Relaxed structures: VPd2Cu

In VPd2Cu, every Cu atom was replaced by Ag or Au. Each began in the structure of VPd2Cu, and the atoms and the lattice relaxed within its symmetry.

VPd2Cu (P4/mmm), relaxed in LDA (GPAW):
{"group": "P4/mmm", "cell": {"a": 2.691, "c": 7.169}, "sites": [["Cu", "1b", 0, 0, 0.5], ["Pd", "2h", 0.5, 0.5, 0.2505], ["V", "1a", 0, 0, 0]]}

VPd2Cu (P4/mmm), relaxed in MS1 (VASP):
{"group": "P4/mmm", "cell": {"a": 2.713, "c": 7.266}, "sites": [["Cu", "1b", 0, 0, 0.5], ["Pd", "2h", 0.5, 0.5, 0.251], ["V", "1a", 0, 0, 0]]}

VPd2Ag (P4/mmm), relaxed in LDA (GPAW):
{"group": "P4/mmm", "cell": {"a": 2.729, "c": 7.622}, "sites": [["Ag", "1b", 0, 0, 0.5], ["Pd", "2h", 0.5, 0.5, 0.2295], ["V", "1a", 0, 0, 0]]}

VPd2Ag (P4/mmm), relaxed in MS1 (VASP):
{"group": "P4/mmm", "cell": {"a": 2.764, "c": 7.742}, "sites": [["Ag", "1b", 0, 0, 0.5], ["Pd", "2h", 0.5, 0.5, 0.2284], ["V", "1a", 0, 0, 0]]}

VPd2Au (P4/mmm), relaxed in LDA (GPAW):
{"group": "P4/mmm", "cell": {"a": 2.728, "c": 7.751}, "sites": [["Au", "1b", 0, 0, 0.5], ["Pd", "2h", 0.5, 0.5, 0.2266], ["V", "1a", 0, 0, 0]]}

VPd2Au (P4/mmm), relaxed in MS1 (VASP):
{"group": "P4/mmm", "cell": {"a": 2.733, "c": 7.903}, "sites": [["Au", "1b", 0, 0, 0.5], ["Pd", "2h", 0.5, 0.5, 0.2285], ["V", "1a", 0, 0, 0]]}

VPd2Au (P4/mmm), held on the lattice of VPd2Cu, relaxed in r2SCAN (VASP):
{"group": "P4/mmm", "cell": {"a": 2.736, "c": 7.279}, "sites": [["Au", "1b", 0, 0, 0.5], ["Pd", "2h", 0.5, 0.5, 0.2297], ["V", "1a", 0, 0, 0]]}

VPd2Au (P4/mmm), held on the lattice of VPd2Cu, relaxed in PBEsol (VASP):
{"group": "P4/mmm", "cell": {"a": 2.715, "c": 7.234}, "sites": [["Au", "1b", 0, 0, 0.5], ["Pd", "2h", 0.5, 0.5, 0.2304], ["V", "1a", 0, 0, 0]]}

VPd2Au (P4/mmm), held on the lattice of VPd2Cu, relaxed in LDA (GPAW):
{"group": "P4/mmm", "cell": {"a": 2.691, "c": 7.169}, "sites": [["Au", "1b", 0, 0, 0.5], ["Pd", "2h", 0.5, 0.5, 0.2292], ["V", "1a", 0, 0, 0]]}

VPd2Au (P4/mmm), held on the lattice of VPd2Cu, relaxed in MS1 (VASP):
{"group": "P4/mmm", "cell": {"a": 2.713, "c": 7.267}, "sites": [["Au", "1b", 0, 0, 0.5], ["Pd", "2h", 0.5, 0.5, 0.2312], ["V", "1a", 0, 0, 0]]}
